Relaxed structures: Hf2GeN

Biaxial strain was applied to Hf2GeN in the (0001) plane. Positive strain is tensile. Indices refer to the conventional cell of the ordered crystal (P63/mmc). The atoms and the rest of the lattice relaxed, so that the only stress is the imposed one.

Hf2GeN (P63/mmc), relaxed in r2SCAN-L (VASP):
{"group": "P6_3/mmc", "cell": {"a": 3.248, "c": 13.309}, "sites": [["Ge", "2c", "1/3", "2/3", 0.25], ["Hf", "4f", "1/3", "2/3", 0.5938], ["N", "2a", 0, 0, 0]]}

Hf2GeN (P63/mmc), relaxed in LAK (VASP):
{"group": "P6_3/mmc", "cell": {"a": 3.259, "c": 13.48}, "sites": [["Ge", "2c", "1/3", "2/3", 0.25], ["Hf", "4f", "1/3", "2/3", 0.5936], ["N", "2a", 0, 0, 0]]}

Hf2GeN (P63/mmc), relaxed in rev-vdW-DF2 (CP2K):
{"group": "P6_3/mmc", "cell": {"a": 3.228, "c": 13.508}, "sites": [["Ge", "2c", "1/3", "2/3", 0.25], ["Hf", "4f", "1/3", "2/3", 0.5923], ["N", "2a", 0, 0, 0]]}

Hf2GeN (P63/mmc), -2.4% biaxial strain in the (0001) plane, relaxed in r2SCAN (our DFT code):
{"group": "P6_3/mmc", "cell": {"a": 3.167, "c": 13.674}, "sites": [["Ge", "2c", "1/3", "2/3", 0.25], ["Hf", "4f", "1/3", "2/3", 0.5939], ["N", "2a", 0, 0, 0]]}

Hf2GeN (P63/mmc), -2.4% biaxial strain in the (0001) plane, relaxed in PBEsol (our DFT code):
{"group": "P6_3/mmc", "cell": {"a": 3.13, "c": 13.719}, "sites": [["Ge", "2c", "1/3", "2/3", 0.25], ["Hf", "4f", "1/3", "2/3", 0.5933], ["N", "2a", 0, 0, 0]]}

Hf2GeN (P63/mmc), -2.4% biaxial strain in the (0001) plane, relaxed in r2SCAN-L (VASP):
{"group": "P6_3/mmc", "cell": {"a": 3.17, "c": 13.678}, "sites": [["Ge", "2c", "1/3", "2/3", 0.25], ["Hf", "4f", "1/3", "2/3", 0.5937], ["N", "2a", 0, 0, 0]]}

Hf2GeN (P63/mmc), -2.4% biaxial strain in the (0001) plane, relaxed in LAK (VASP):
{"group": "P6_3/mmc", "cell": {"a": 3.18, "c": 13.822}, "sites": [["Ge", "2c", "1/3", "2/3", 0.25], ["Hf", "4f", "1/3", "2/3", 0.5938], ["N", "2a", 0, 0, 0]]}

Hf2GeN (P63/mmc), -2.4% biaxial strain in the (0001) plane, relaxed in HSE06 (our DFT code):
{"group": "P6_3/mmc", "cell": {"a": 3.16, "c": 13.714}, "sites": [["Ge", "2c", "1/3", "2/3", 0.25], ["Hf", "4f", "1/3", "2/3", 0.5934], ["N", "2a", 0, 0, 0]]}

Hf2GeN (P63/mmc), -2.4% biaxial strain in the (0001) plane, relaxed in rev-vdW-DF2 (CP2K):
{"group": "P6_3/mmc", "cell": {"a": 3.151, "c": 13.871}, "sites": [["Ge", "2c", "1/3", "2/3", 0.25], ["Hf", "4f", "1/3", "2/3", 0.5924], ["N", "2a", 0, 0, 0]]}

Hf2GeN (P63/mmc), -1.2% biaxial strain in the (0001) plane, relaxed in r2SCAN (our DFT code):
{"group": "P6_3/mmc", "cell": {"a": 3.205, "c": 13.494}, "sites": [["Ge", "2c", "1/3", "2/3", 0.25], ["Hf", "4f", "1/3", "2/3", 0.5939], ["N", "2a", 0, 0, 0]]}

Hf2GeN (P63/mmc), -1.2% biaxial strain in the (0001) plane, relaxed in PBEsol (our DFT code):
{"group": "P6_3/mmc", "cell": {"a": 3.169, "c": 13.553}, "sites": [["Ge", "2c", "1/3", "2/3", 0.25], ["Hf", "4f", "1/3", "2/3", 0.5932], ["N", "2a", 0, 0, 0]]}

Hf2GeN (P63/mmc), -1.2% biaxial strain in the (0001) plane, relaxed in r2SCAN-L (VASP):
{"group": "P6_3/mmc", "cell": {"a": 3.209, "c": 13.491}, "sites": [["Ge", "2c", "1/3", "2/3", 0.25], ["Hf", "4f", "1/3", "2/3", 0.5937], ["N", "2a", 0, 0, 0]]}

Hf2GeN (P63/mmc), -1.2% biaxial strain in the (0001) plane, relaxed in LAK (VASP):
{"group": "P6_3/mmc", "cell": {"a": 3.219, "c": 13.648}, "sites": [["Ge", "2c", "1/3", "2/3", 0.25], ["Hf", "4f", "1/3", "2/3", 0.5937], ["N", "2a", 0, 0, 0]]}

Hf2GeN (P63/mmc), -1.2% biaxial strain in the (0001) plane, relaxed in HSE06 (our DFT code):
{"group": "P6_3/mmc", "cell": {"a": 3.199, "c": 13.538}, "sites": [["Ge", "2c", "1/3", "2/3", 0.25], ["Hf", "4f", "1/3", "2/3", 0.5933], ["N", "2a", 0, 0, 0]]}

Hf2GeN (P63/mmc), -1.2% biaxial strain in the (0001) plane, relaxed in rev-vdW-DF2 (CP2K):
{"group": "P6_3/mmc", "cell": {"a": 3.19, "c": 13.693}, "sites": [["Ge", "2c", "1/3", "2/3", 0.25], ["Hf", "4f", "1/3", "2/3", 0.5923], ["N", "2a", 0, 0, 0]]}

Hf2GeN (P63/mmc), +1.2% biaxial strain in the (0001) plane, relaxed in r2SCAN (our DFT code):
{"group": "P6_3/mmc", "cell": {"a": 3.283, "c": 13.149}, "sites": [["Ge", "2c", "1/3", "2/3", 0.25], ["Hf", "4f", "1/3", "2/3", 0.5939], ["N", "2a", 0, 0, 0]]}

Hf2GeN (P63/mmc), +1.2% biaxial strain in the (0001) plane, relaxed in PBEsol (our DFT code):
{"group": "P6_3/mmc", "cell": {"a": 3.245, "c": 13.201}, "sites": [["Ge", "2c", "1/3", "2/3", 0.25], ["Hf", "4f", "1/3", "2/3", 0.5933], ["N", "2a", 0, 0, 0]]}

Hf2GeN (P63/mmc), +1.2% biaxial strain in the (0001) plane, relaxed in r2SCAN-L (VASP):
{"group": "P6_3/mmc", "cell": {"a": 3.287, "c": 13.145}, "sites": [["Ge", "2c", "1/3", "2/3", 0.25], ["Hf", "4f", "1/3", "2/3", 0.5938], ["N", "2a", 0, 0, 0]]}

Hf2GeN (P63/mmc), +1.2% biaxial strain in the (0001) plane, relaxed in LAK (VASP):
{"group": "P6_3/mmc", "cell": {"a": 3.298, "c": 13.311}, "sites": [["Ge", "2c", "1/3", "2/3", 0.25], ["Hf", "4f", "1/3", "2/3", 0.5936], ["N", "2a", 0, 0, 0]]}

Hf2GeN (P63/mmc), +1.2% biaxial strain in the (0001) plane, relaxed in HSE06 (our DFT code):
{"group": "P6_3/mmc", "cell": {"a": 3.277, "c": 13.225}, "sites": [["Ge", "2c", "1/3", "2/3", 0.25], ["Hf", "4f", "1/3", "2/3", 0.5931], ["N", "2a", 0, 0, 0]]}

Hf2GeN (P63/mmc), +1.2% biaxial strain in the (0001) plane, relaxed in rev-vdW-DF2 (CP2K):
{"group": "P6_3/mmc", "cell": {"a": 3.267, "c": 13.32}, "sites": [["Ge", "2c", "1/3", "2/3", 0.25], ["Hf", "4f", "1/3", "2/3", 0.5924], ["N", "2a", 0, 0, 0]]}

Hf2GeN (P63/mmc), +2.4% biaxial strain in the (0001) plane, relaxed in r2SCAN (our DFT code):
{"group": "P6_3/mmc", "cell": {"a": 3.322, "c": 13.003}, "sites": [["Ge", "2c", "1/3", "2/3", 0.25], ["Hf", "4f", "1/3", "2/3", 0.5938], ["N", "2a", 0, 0, 0]]}

Hf2GeN (P63/mmc), +2.4% biaxial strain in the (0001) plane, relaxed in PBEsol (our DFT code):
{"group": "P6_3/mmc", "cell": {"a": 3.284, "c": 13.044}, "sites": [["Ge", "2c", "1/3", "2/3", 0.25], ["Hf", "4f", "1/3", "2/3", 0.5934], ["N", "2a", 0, 0, 0]]}

Hf2GeN (P63/mmc), +2.4% biaxial strain in the (0001) plane, relaxed in LDA (VASP):
{"group": "P6_3/mmc", "cell": {"a": 3.256, "c": 12.973}, "sites": [["Ge", "2c", "1/3", "2/3", 0.25], ["Hf", "4f", "1/3", "2/3", 0.5929], ["N", "2a", 0, 0, 0]]}

Hf2GeN (P63/mmc), +2.4% biaxial strain in the (0001) plane, relaxed in r2SCAN-L (VASP):
{"group": "P6_3/mmc", "cell": {"a": 3.326, "c": 12.99}, "sites": [["Ge", "2c", "1/3", "2/3", 0.25], ["Hf", "4f", "1/3", "2/3", 0.5937], ["N", "2a", 0, 0, 0]]}

Hf2GeN (P63/mmc), +2.4% biaxial strain in the (0001) plane, relaxed in LAK (VASP):
{"group": "P6_3/mmc", "cell": {"a": 3.337, "c": 13.153}, "sites": [["Ge", "2c", "1/3", "2/3", 0.25], ["Hf", "4f", "1/3", "2/3", 0.5935], ["N", "2a", 0, 0, 0]]}

Hf2GeN (P63/mmc), +2.4% biaxial strain in the (0001) plane, relaxed in HSE06 (our DFT code):
{"group": "P6_3/mmc", "cell": {"a": 3.316, "c": 13.077}, "sites": [["Ge", "2c", "1/3", "2/3", 0.25], ["Hf", "4f", "1/3", "2/3", 0.5931], ["N", "2a", 0, 0, 0]]}

Hf2GeN (P63/mmc), +2.4% biaxial strain in the (0001) plane, relaxed in rev-vdW-DF2 (CP2K):
{"group": "P6_3/mmc", "cell": {"a": 3.306, "c": 13.148}, "sites": [["Ge", "2c", "1/3", "2/3", 0.25], ["Hf", "4f", "1/3", "2/3", 0.5924], ["N", "2a", 0, 0, 0]]}

Hf2GeN (P63/mmc), +2.4% biaxial strain in the (0001) plane, other dimensions held, relaxed in r2SCAN (our DFT code):
{"group": "P6_3/mmc", "cell": {"a": 3.322, "c": 13.316}, "sites": [["Ge", "2c", "1/3", "2/3", 0.25], ["Hf", "4f", "1/3", "2/3", 0.5932], ["N", "2a", 0, 0, 0]]}

Hf2GeN (P63/mmc), +2.4% biaxial strain in the (0001) plane, other dimensions held, relaxed in PBEsol (our DFT code):
{"group": "P6_3/mmc", "cell": {"a": 3.284, "c": 13.381}, "sites": [["Ge", "2c", "1/3", "2/3", 0.25], ["Hf", "4f", "1/3", "2/3", 0.5924], ["N", "2a", 0, 0, 0]]}

Hf2GeN (P63/mmc), +2.4% biaxial strain in the (0001) plane, other dimensions held, relaxed in r2SCAN-L (VASP):
{"group": "P6_3/mmc", "cell": {"a": 3.326, "c": 13.309}, "sites": [["Ge", "2c", "1/3", "2/3", 0.25], ["Hf", "4f", "1/3", "2/3", 0.593], ["N", "2a", 0, 0, 0]]}

Hf2GeN (P63/mmc), +2.4% biaxial strain in the (0001) plane, other dimensions held, relaxed in LAK (VASP):
{"group": "P6_3/mmc", "cell": {"a": 3.337, "c": 13.481}, "sites": [["Ge", "2c", "1/3", "2/3", 0.25], ["Hf", "4f", "1/3", "2/3", 0.5928], ["N", "2a", 0, 0, 0]]}

Hf2GeN (P63/mmc), +2.4% biaxial strain in the (0001) plane, other dimensions held, relaxed in HSE06 (our DFT code):
{"group": "P6_3/mmc", "cell": {"a": 3.316, "c": 13.371}, "sites": [["Ge", "2c", "1/3", "2/3", 0.25], ["Hf", "4f", "1/3", "2/3", 0.5924], ["N", "2a", 0, 0, 0]]}

Hf2GeN (P63/mmc), +2.4% biaxial strain in the (0001) plane, other dimensions held, relaxed in rev-vdW-DF2 (CP2K):
{"group": "P6_3/mmc", "cell": {"a": 3.306, "c": 13.508}, "sites": [["Ge", "2c", "1/3", "2/3", 0.25], ["Hf", "4f", "1/3", "2/3", 0.5913], ["N", "2a", 0, 0, 0]]}
